Orthorhombic AgLiTa2S6 from first principles

This crystal was built from NaLiTa2O6 (Cmmm; itself made from LiTaO3 by substitution) by replacing O by S, then replacing Na by Ag.

Method
VASP relaxed the cell in r2SCAN, with PBE PAW potentials (Li_sv, S, Ag, Ta_pv), a 520 eV cutoff, Gaussian smearing of 0.1 eV. That geometry also served for LAK (VASP). A copy was also relaxed with PBEsol (VASP) and the machine-learned potential MACE-MPA-0.

Computing times, on virtual CPUs of a shared Intel Xeon server
Method | k-points | One run
r2SCAN (VASP) | 6×6×7 | 3.4 min on 2 CPUs
PBEsol (VASP) | 6×6×7 | 3.4 min on 1 CPU
LAK (VASP) | 6×6×7 | 7.2 min on 1 CPU
MACE-MPA-0 | n/a | under 1 s on 1 CPU
One run is the wall time to compute the 10-atom cell from scratch, at fixed geometry with those k-points, plus any analysis of its bands, orbitals and charges, which differs between methods.

A machine-learned potential finds that this structure, once disturbed, distorts and gains at least 112 meV per atom. The formation energy's elemental references include the S8 molecule. The density of states is a broadened average over interpolated bands, and can be 20% or more from the value at the Fermi level itself.

Properties
Property | Method and value
Formation energy (eV/atom) | r2SCAN gives −0.809, PBEsol gives −0.688, MACE-MPA-0 gives −0.625
Volume per atom (Å³) | r2SCAN gives 20.09, PBEsol gives 19.39, MACE-MPA-0 gives 20.70
Bulk modulus (GPa) | MACE-MPA-0 gives 79
Density of states at E_F (states/eV per atom) | r2SCAN gives 0.17, PBEsol gives 0.21, LAK gives 0.11

It has no band gap in r2SCAN, and the states at the Fermi level are mainly S p and Ta d.

Stability
At 0 K, MACE-MPA-0 finds it unstable, with imaginary vibration at the zone centre (down to 169i cm⁻¹).

Structure
data_AgLiTa2S6
_symmetry_space_group_name_H-M 'Cmmm'
_symmetry_Int_Tables_number 65
_cell_length_a 9.187
_cell_length_b 9.211
_cell_length_c 4.749
_cell_angle_alpha 90
_cell_angle_beta 90
_cell_angle_gamma 90
loop_
_atom_site_label
_atom_site_fract_x
_atom_site_fract_y
_atom_site_fract_z
Li1 0 0.5 0.5
S1 0.25 0.25 0.5
S2 0.1613 0 0
S3 0 0.3391 0
Ag1 0 0 0.5
Ta1 0.25 0.25 0